Relaxed structures: SnGe5

In SnGe5, one Sn atom in 6 (site 2 of 2) was replaced by Si, Sb or Bi. All runs used one cell of 36 atoms, in which the atoms and the lattice relaxed.

SnGe5 (P1), relaxed in r2SCAN:
36
Lattice="1.8873 -4.1169 -8.028 8.9879 6.1764 0.005 8.987 -6.1751 0.0051" pbc="T T T"
Sn 12.232 -8.233 -7.66
Sn 12.233 -4.116 -7.66
Sn 12.233 0.001 -7.66
Ge 7.552 -4.116 -6.568
Ge 16.54 -2.057 -6.563
Ge 7.553 0.001 -6.568
Ge 8.924 -6.175 -6.29
Ge 17.912 -4.116 -6.285
Ge 8.924 -2.058 -6.29
Ge 13.3 -4.116 -5.245
Ge 4.313 -2.058 -5.25
Ge 13.3 0.001 -5.245
Ge 5.689 -4.117 -4.963
Ge 14.677 -2.057 -4.958
Ge 5.689 0 -4.963
Ge 9.986 -6.175 -4.035
Ge 9.987 -2.058 -4.035
Ge 9.987 2.059 -4.035
Ge 11.358 -4.116 -3.72
Ge 2.371 -2.059 -3.725
Ge 11.359 0.001 -3.72
Ge 6.756 -4.117 -2.754
Ge 6.757 0.001 -2.754
Ge 15.744 -2.057 -2.749
Ge 8.101 -6.175 -2.397
Ge 8.101 -2.058 -2.397
Ge 8.102 2.059 -2.397
Ge 12.236 -4.116 -1.439
Ge 3.248 -2.058 -1.444
Ge 12.236 0.001 -1.439
Sn 13.768 -2.058 -1.018
Sn 4.78 0 -1.023
Sn 13.768 2.06 -1.018
Ge 8.796 -2.058 -0.009
Ge 17.784 0.001 -0.004
Ge 8.796 2.059 -0.009

SnGe5 (P1), relaxed in PBEsol:
36
Lattice="1.8819 -4.1109 -8.0221 8.9852 6.1697 0.0092 8.9811 -6.1637 0.0086" pbc="T T T"
Sn 12.222 -8.219 -7.647
Sn 12.224 -4.108 -7.646
Sn 12.225 0.003 -7.646
Ge 7.543 -4.108 -6.561
Ge 16.527 -2.05 -6.552
Ge 7.545 0.003 -6.561
Ge 8.913 -6.164 -6.281
Ge 17.897 -4.106 -6.272
Ge 8.914 -2.053 -6.281
Ge 13.291 -4.107 -5.235
Ge 4.308 -2.054 -5.244
Ge 13.292 0.005 -5.235
Ge 5.68 -4.11 -4.958
Ge 5.682 0.001 -4.957
Ge 14.664 -2.051 -4.949
Ge 9.979 -6.163 -4.031
Ge 9.981 -2.052 -4.031
Ge 9.982 2.059 -4.031
Ge 11.348 -4.108 -3.716
Ge 2.366 -2.055 -3.724
Ge 11.35 0.003 -3.715
Ge 6.753 -4.109 -2.751
Ge 6.755 0.002 -2.751
Ge 15.737 -2.05 -2.742
Ge 8.098 -6.165 -2.394
Ge 8.099 -2.054 -2.393
Ge 8.101 2.058 -2.393
Ge 12.227 -4.107 -1.434
Ge 3.244 -2.054 -1.443
Ge 12.228 0.004 -1.434
Sn 13.765 -2.052 -1.011
Sn 4.782 0.001 -1.02
Sn 13.766 2.06 -1.011
Ge 8.788 -2.052 -0.005
Ge 17.772 0.006 0.004
Ge 8.789 2.059 -0.005

SnGe5 (P1), relaxed in CAM-B3LYP:
36
Lattice="1.8831 -4.1062 -8.0066 8.954 6.1604 0.0016 8.9533 -6.1594 0.0021" pbc="T T T"
Sn 12.192 -8.212 -7.649
Sn 12.192 -4.106 -7.649
Sn 12.192 0.001 -7.649
Ge 7.53 -4.106 -6.564
Ge 16.484 -2.052 -6.562
Ge 7.53 0.001 -6.564
Ge 8.899 -6.159 -6.281
Ge 17.852 -4.105 -6.279
Ge 8.899 -2.053 -6.281
Ge 13.246 -4.105 -5.242
Ge 4.293 -2.053 -5.244
Ge 13.246 0.001 -5.243
Ge 5.673 -4.106 -4.956
Ge 14.627 -2.052 -4.954
Ge 5.673 0.001 -4.956
Ge 9.945 -6.159 -4.024
Ge 9.945 -2.053 -4.024
Ge 9.945 2.054 -4.024
Ge 11.316 -4.106 -3.706
Ge 2.363 -2.053 -3.708
Ge 11.316 0.001 -3.707
Ge 6.72 -4.106 -2.742
Ge 15.674 -2.052 -2.74
Ge 6.721 0.001 -2.742
Ge 8.064 -6.159 -2.388
Ge 8.064 -2.053 -2.388
Ge 8.064 2.054 -2.388
Ge 12.197 -4.106 -1.432
Ge 3.243 -2.053 -1.434
Ge 12.197 0.001 -1.432
Sn 13.709 -2.053 -1.02
Sn 4.755 0 -1.022
Sn 13.709 2.054 -1.021
Ge 8.78 -2.053 -0.011
Ge 17.733 0.001 -0.009
Ge 8.78 2.054 -0.011

SnGe5 (started in P1), relaxed in HSE06:
{"group": "Cm", "cell": {"a": 17.94, "b": 4.119, "c": 8.244, "beta": 103.23}, "sites": [["Ge", "2a", 0.0104, 0, 0.0017], ["Ge", "2a", 0.0809, 0, 0.299], ["Ge", "2a", 0.0858, 0, 0.7843], ["Ge", "2a", 0.1604, 0.5, 0.343], ["Ge", "2a", 0.1658, 0.5, 0.8192], ["Ge", "2a", 0.2485, 0.5, 0.6189], ["Ge", "2a", 0.329, 0, 0.6546], ["Ge", "2a", 0.3378, 0, 0.1795], ["Ge", "2a", 0.4169, 0, 0.4637], ["Ge", "2a", 0.4973, 0.5, 0.5031], ["Sn", "2a", 0.2476, 0.5, 0.1277], ["Sn", "2a", 0.4198, 0, 0.9553]]}

Si substituting for Sn (site 2 of 2) in SnGe5 (P1), 1 in 6, relaxed in r2SCAN:
36
Lattice="1.8779 -4.095 -7.9787 8.9327 6.1438 0.0024 8.932 -6.1428 0.0031" pbc="T T T"
Sn 12.15 -8.189 -7.617
Sn 12.203 -4.069 -7.638
Sn 12.201 -0.026 -7.635
Ge 16.396 -2.048 -6.697
Ge 7.512 -4.091 -6.474
Ge 7.506 -0.002 -6.544
Ge 8.867 -6.16 -6.275
Ge 17.794 -4.087 -6.296
Ge 8.881 -2.037 -6.231
Ge 13.215 -4.092 -5.22
Ge 4.274 -2.043 -5.216
Ge 13.209 -0.005 -5.216
Ge 14.601 -2.047 -4.991
Ge 5.628 -4.096 -4.888
Ge 5.65 0.002 -4.936
Ge 9.901 -6.158 -3.998
Ge 9.918 -2.045 -3.971
Ge 9.916 2.061 -4.033
Ge 11.276 -4.105 -3.706
Ge 2.372 -2.061 -3.66
Ge 11.297 0.024 -3.67
Ge 15.655 -2.052 -2.777
Ge 6.709 0.006 -2.729
Ge 6.586 -4.095 -2.626
Ge 8.008 -6.128 -2.375
Ge 8.008 -2.062 -2.363
Ge 8.054 2.049 -2.39
Ge 12.155 -4.104 -1.435
Ge 3.346 -2.178 -1.403
Ge 12.273 0.139 -1.414
Sn 13.685 -2.029 -1.047
Sn 4.757 -0.02 -0.982
Si 13.682 2.049 -1.024
Ge 8.763 -2.023 -0.017
Ge 17.699 -0.023 -0.026
Ge 8.74 2.048 -0.01

Si substituting for Sn (site 2 of 2) in SnGe5 (P1), 1 in 6, relaxed in PBEsol:
36
Lattice="1.8731 -4.0909 -7.9731 8.9291 6.1397 0.0058 8.9256 -6.1346 0.0058" pbc="T T T"
Sn 12.137 -8.178 -7.605
Sn 12.196 -4.061 -7.628
Sn 12.194 -0.025 -7.625
Ge 16.384 -2.042 -6.689
Ge 7.504 -4.085 -6.464
Ge 7.497 0 -6.539
Ge 8.857 -6.154 -6.267
Ge 17.778 -4.078 -6.285
Ge 8.871 -2.032 -6.221
Ge 13.206 -4.083 -5.212
Ge 4.269 -2.04 -5.211
Ge 13.199 -0.004 -5.208
Ge 14.591 -2.042 -4.985
Ge 5.618 -4.091 -4.881
Ge 5.642 0.003 -4.931
Ge 9.893 -6.15 -3.994
Ge 9.911 -2.04 -3.964
Ge 9.912 2.062 -4.03
Ge 11.266 -4.099 -3.704
Ge 2.367 -2.058 -3.657
Ge 11.287 0.026 -3.665
Ge 15.648 -2.047 -2.772
Ge 6.706 0.008 -2.726
Ge 6.581 -4.089 -2.621
Ge 8.003 -6.118 -2.372
Ge 8.002 -2.061 -2.361
Ge 8.054 2.048 -2.387
Ge 12.145 -4.098 -1.43
Ge 3.345 -2.176 -1.401
Ge 12.267 0.143 -1.411
Sn 13.679 -2.024 -1.044
Sn 4.758 -0.019 -0.976
Si 13.679 2.05 -1.017
Ge 8.755 -2.015 -0.015
Ge 17.687 -0.02 -0.02
Ge 8.732 2.047 -0.006

Si substituting for Sn (site 2 of 2) in SnGe5 (P1), 1 in 6, relaxed in CAM-B3LYP:
36
Lattice="1.8746 -4.0866 -7.965 8.9107 6.1307 0.0011 8.9106 -6.1306 0.0019" pbc="T T T"
Sn 12.128 -8.173 -7.61
Sn 12.172 -4.063 -7.628
Sn 12.17 -0.024 -7.625
Ge 16.362 -2.044 -6.682
Ge 7.497 -4.083 -6.481
Ge 7.493 -0.002 -6.54
Ge 8.853 -6.145 -6.269
Ge 17.759 -4.08 -6.288
Ge 8.866 -2.035 -6.229
Ge 13.179 -4.085 -5.219
Ge 4.262 -2.041 -5.215
Ge 13.174 -0.004 -5.216
Ge 14.564 -2.043 -4.983
Ge 5.621 -4.087 -4.888
Ge 5.64 0.001 -4.932
Ge 9.876 -6.143 -3.99
Ge 9.889 -2.042 -3.967
Ge 9.886 2.056 -4.021
Ge 11.252 -4.095 -3.691
Ge 2.366 -2.058 -3.654
Ge 11.27 0.023 -3.662
Ge 15.604 -2.048 -2.765
Ge 6.683 0.005 -2.722
Ge 6.57 -4.087 -2.626
Ge 7.986 -6.118 -2.367
Ge 7.986 -2.056 -2.356
Ge 8.025 2.045 -2.383
Ge 12.134 -4.094 -1.425
Ge 3.332 -2.166 -1.396
Ge 12.238 0.128 -1.407
Sn 13.648 -2.023 -1.041
Sn 4.74 -0.021 -0.986
Si 13.643 2.044 -1.023
Ge 8.755 -2.023 -0.017
Ge 17.668 -0.021 -0.027
Ge 8.734 2.044 -0.012

Si substituting for Sn (site 2 of 2) in SnGe5 (P1), 1 in 6, relaxed in HSE06:
36
Lattice="1.8784 -4.0976 -7.9801 8.9267 6.1473 0.0006 8.9267 -6.1473 0.0014" pbc="T T T"
Sn 12.145 -8.195 -7.622
Sn 12.196 -4.072 -7.643
Sn 12.194 -0.026 -7.64
Ge 16.389 -2.05 -6.701
Ge 7.503 -0.002 -6.55
Ge 7.509 -4.094 -6.481
Ge 8.864 -6.164 -6.279
Ge 17.785 -4.09 -6.301
Ge 8.877 -2.039 -6.235
Ge 13.207 -4.095 -5.227
Ge 4.271 -2.045 -5.221
Ge 13.2 -0.006 -5.223
Ge 14.591 -2.049 -4.995
Ge 5.625 -4.099 -4.892
Ge 5.646 0.002 -4.94
Ge 9.896 -6.162 -3.999
Ge 9.911 -2.047 -3.972
Ge 9.909 2.062 -4.034
Ge 11.27 -4.107 -3.707
Ge 2.37 -2.062 -3.66
Ge 11.29 0.024 -3.672
Ge 15.643 -2.054 -2.778
Ge 6.703 0.006 -2.729
Ge 6.582 -4.098 -2.627
Ge 8.002 -6.132 -2.375
Ge 8.001 -2.064 -2.363
Ge 8.047 2.05 -2.39
Ge 12.152 -4.107 -1.433
Ge 3.345 -2.177 -1.401
Ge 12.266 0.136 -1.414
Sn 13.676 -2.03 -1.049
Sn 4.753 -0.021 -0.983
Si 13.673 2.05 -1.026
Ge 8.765 -2.025 -0.018
Ge 17.694 -0.023 -0.029
Ge 8.741 2.048 -0.01

Sb substituting for Sn (site 2 of 2) in SnGe5 (P1), 1 in 6, relaxed in r2SCAN:
36
Lattice="1.9021 -4.1318 -8.0559 9.016 6.2085 -0.0099 9.0019 -6.188 -0.0127" pbc="T T T"
Sn 12.268 -8.254 -7.71
Sn 12.258 -4.106 -7.692
Sn 12.261 -0.004 -7.695
Ge 7.585 -4.117 -6.577
Ge 16.611 -2.047 -6.57
Ge 7.581 0.003 -6.595
Ge 17.971 -4.135 -6.353
Ge 8.965 -6.175 -6.332
Ge 8.959 -2.054 -6.315
Ge 13.33 -4.123 -5.28
Ge 4.327 -2.053 -5.276
Ge 13.337 0.016 -5.283
Ge 5.687 -4.124 -5
Ge 14.696 -2.055 -5.008
Ge 5.709 0.006 -4.992
Ge 10.01 -6.186 -4.058
Ge 10.016 -2.059 -4.054
Ge 10.009 2.084 -4.069
Ge 11.386 -4.123 -3.751
Ge 2.38 -2.075 -3.754
Ge 11.384 0.022 -3.766
Ge 6.804 -4.123 -2.807
Ge 15.79 -2.054 -2.804
Ge 6.779 0.014 -2.781
Ge 8.119 -6.208 -2.42
Ge 8.125 -2.041 -2.414
Ge 8.127 2.073 -2.427
Ge 12.261 -4.122 -1.465
Ge 3.242 -2.028 -1.451
Ge 12.249 -0.019 -1.465
Sn 13.824 -2.068 -1.05
Sn 4.822 0.015 -1.021
Sb 13.805 2.078 -1.05
Ge 8.826 -2.054 -0.029
Ge 17.836 0.022 -0.044
Ge 8.801 2.078 -0.029

Sb substituting for Sn (site 2 of 2) in SnGe5 (P1), 1 in 6, relaxed in PBEsol:
36
Lattice="1.8998 -4.1267 -8.0457 9.0054 6.2011 -0.01 8.9907 -6.1798 -0.0131" pbc="T T T"
Sn 12.254 -8.242 -7.699
Sn 12.244 -4.099 -7.682
Sn 12.247 -0.005 -7.684
Ge 7.575 -4.111 -6.564
Ge 16.59 -2.044 -6.564
Ge 7.57 0.003 -6.587
Ge 8.953 -6.167 -6.324
Ge 17.947 -4.129 -6.347
Ge 8.946 -2.05 -6.304
Ge 13.314 -4.118 -5.273
Ge 4.321 -2.048 -5.269
Ge 13.319 0.016 -5.276
Ge 5.674 -4.119 -4.993
Ge 14.675 -2.052 -5.004
Ge 5.699 0.007 -4.987
Ge 9.997 -6.179 -4.054
Ge 9.997 2.082 -4.066
Ge 10.005 -2.056 -4.048
Ge 11.368 0.023 -3.763
Ge 11.37 -4.118 -3.749
Ge 2.375 -2.072 -3.75
Ge 6.797 -4.117 -2.803
Ge 15.775 -2.051 -2.804
Ge 6.774 0.014 -2.778
Ge 8.111 -6.199 -2.417
Ge 8.117 -2.038 -2.411
Ge 8.12 2.07 -2.426
Ge 12.246 -4.117 -1.463
Ge 12.235 -0.02 -1.463
Ge 3.24 -2.023 -1.448
Sn 13.812 -2.066 -1.051
Sn 4.822 0.016 -1.017
Sb 13.791 2.076 -1.049
Ge 8.814 -2.05 -0.028
Ge 17.814 0.023 -0.044
Ge 8.786 2.076 -0.03

Sb substituting for Sn (site 2 of 2) in SnGe5 (P1), 1 in 6, relaxed in HSE06:
36
Lattice="1.8894 -4.1427 -8.0595 9.0233 6.2331 0.0017 8.9984 -6.197 -0.0032" pbc="T T T"
Sn 12.254 -8.268 -7.701
Sn 12.249 -4.11 -7.682
Sn 12.256 0.002 -7.684
Ge 7.575 -4.121 -6.577
Ge 16.608 -2.038 -6.563
Ge 7.577 0.009 -6.594
Ge 8.953 -6.184 -6.325
Ge 17.964 -4.133 -6.336
Ge 8.95 -2.054 -6.309
Ge 13.325 -4.123 -5.272
Ge 4.32 -2.054 -5.279
Ge 13.334 0.025 -5.274
Ge 5.673 -4.133 -4.996
Ge 14.69 -2.05 -4.995
Ge 5.702 0.009 -4.989
Ge 10.002 -6.192 -4.05
Ge 10.009 2.099 -4.06
Ge 10.011 -2.055 -4.046
Ge 2.371 -2.079 -3.753
Ge 11.379 0.031 -3.754
Ge 11.378 -4.124 -3.739
Ge 6.795 -4.127 -2.799
Ge 15.787 -2.045 -2.788
Ge 6.775 0.02 -2.774
Ge 8.108 -6.219 -2.409
Ge 8.117 -2.041 -2.402
Ge 8.125 2.084 -2.417
Ge 12.255 -0.005 -1.45
Ge 12.261 -4.12 -1.45
Ge 3.244 -2.032 -1.447
Sn 13.823 -2.061 -1.035
Sn 4.818 0.018 -1.016
Sb 13.806 2.094 -1.034
Ge 8.831 -2.051 -0.016
Ge 17.847 0.037 -0.021
Ge 8.811 2.09 -0.018

Bi substituting for Sn (site 2 of 2) in SnGe5 (P1), 1 in 6, relaxed in r2SCAN:
36
Lattice="1.9014 -4.135 -8.0745 9.0356 6.2136 -0.0048 9.0212 -6.1928 -0.0074" pbc="T T T"
Sn 12.294 -8.261 -7.722
Sn 12.265 -4.121 -7.7
Sn 12.27 0.008 -7.702
Ge 7.594 -4.123 -6.615
Ge 7.593 0.006 -6.602
Ge 16.66 -2.047 -6.503
Ge 8.981 -6.175 -6.331
Ge 18.008 -4.136 -6.336
Ge 8.97 -2.06 -6.335
Ge 13.357 -4.127 -5.286
Ge 4.337 -2.057 -5.288
Ge 13.367 0.018 -5.289
Ge 5.71 -4.128 -5.026
Ge 14.722 -2.056 -4.987
Ge 5.72 0.005 -5.001
Ge 10.04 -6.184 -4.068
Ge 10.039 -2.06 -4.076
Ge 10.033 2.08 -4.064
Ge 2.377 -2.071 -3.772
Ge 11.406 0.013 -3.774
Ge 11.414 -4.12 -3.749
Ge 6.869 -4.126 -2.859
Ge 15.817 -2.05 -2.784
Ge 6.793 0.01 -2.789
Ge 8.151 -6.214 -2.427
Ge 8.158 -2.04 -2.426
Ge 8.14 2.075 -2.426
Ge 12.29 -4.121 -1.461
Ge 3.203 -1.986 -1.466
Ge 12.233 -0.066 -1.469
Sn 13.848 -2.07 -1.03
Sn 4.824 0.016 -1.038
Bi 13.842 2.08 -1.036
Ge 8.835 -2.066 -0.023
Ge 17.862 0.032 -0.028
Ge 8.822 2.079 -0.026

Bi substituting for Sn (site 2 of 2) in SnGe5 (P1), 1 in 6, relaxed in PBEsol:
36
Lattice="1.9003 -4.1312 -8.0634 9.0258 6.2087 -0.0062 9.0107 -6.1867 -0.0089" pbc="T T T"
Sn 12.282 -8.253 -7.711
Sn 12.252 -4.115 -7.689
Sn 12.257 0.007 -7.691
Ge 7.585 -4.118 -6.602
Ge 7.585 0.005 -6.593
Ge 16.641 -2.044 -6.499
Ge 8.97 -6.168 -6.324
Ge 17.987 -4.133 -6.333
Ge 8.959 -2.057 -6.325
Ge 13.342 -4.124 -5.28
Ge 4.332 -2.053 -5.28
Ge 13.351 0.019 -5.283
Ge 5.698 -4.123 -5.019
Ge 14.701 -2.054 -4.986
Ge 5.711 0.006 -4.995
Ge 10.028 -6.179 -4.065
Ge 10.029 -2.058 -4.071
Ge 10.022 2.08 -4.061
Ge 2.373 -2.07 -3.769
Ge 11.392 0.014 -3.773
Ge 11.4 -4.117 -3.748
Ge 6.862 -4.121 -2.854
Ge 15.804 -2.048 -2.788
Ge 6.789 0.011 -2.787
Ge 8.144 -6.209 -2.425
Ge 8.152 -2.037 -2.422
Ge 8.134 2.073 -2.425
Ge 12.277 -4.117 -1.46
Ge 3.201 -1.981 -1.462
Ge 12.221 -0.068 -1.467
Sn 13.84 -2.069 -1.033
Sn 4.826 0.017 -1.034
Bi 13.829 2.078 -1.038
Ge 8.825 -2.064 -0.023
Ge 17.842 0.034 -0.031
Ge 8.808 2.078 -0.028

Bi substituting for Sn (site 2 of 2) in SnGe5 (P1), 1 in 6, relaxed in HSE06:
36
Lattice="1.8925 -4.148 -8.0744 9.0449 6.2413 0.0032 9.0184 -6.2027 -0.003" pbc="T T T"
Sn 12.284 -8.278 -7.715
Sn 12.261 -4.127 -7.693
Sn 12.271 0.013 -7.694
Ge 7.589 -4.127 -6.612
Ge 7.594 0.013 -6.6
Ge 16.661 -2.036 -6.502
Ge 8.972 -6.186 -6.327
Ge 18.007 -4.134 -6.328
Ge 8.966 -2.059 -6.33
Ge 13.355 -4.128 -5.281
Ge 4.333 -2.059 -5.288
Ge 13.368 0.029 -5.283
Ge 5.698 -4.138 -5.022
Ge 14.719 -2.051 -4.981
Ge 5.716 0.008 -4.998
Ge 10.036 -6.191 -4.061
Ge 10.037 -2.056 -4.069
Ge 10.037 2.097 -4.057
Ge 2.371 -2.077 -3.77
Ge 11.405 0.023 -3.766
Ge 11.409 -4.121 -3.742
Ge 6.86 -4.132 -2.85
Ge 15.818 -2.042 -2.774
Ge 6.791 0.017 -2.782
Ge 8.142 -6.227 -2.419
Ge 8.151 -2.04 -2.417
Ge 8.141 2.087 -2.419
Ge 12.292 -4.119 -1.451
Ge 3.209 -1.991 -1.462
Ge 12.245 -0.049 -1.458
Sn 13.85 -2.063 -1.023
Sn 4.822 0.02 -1.034
Bi 13.846 2.099 -1.028
Ge 8.841 -2.064 -0.015
Ge 17.878 0.048 -0.014
Ge 8.834 2.093 -0.019
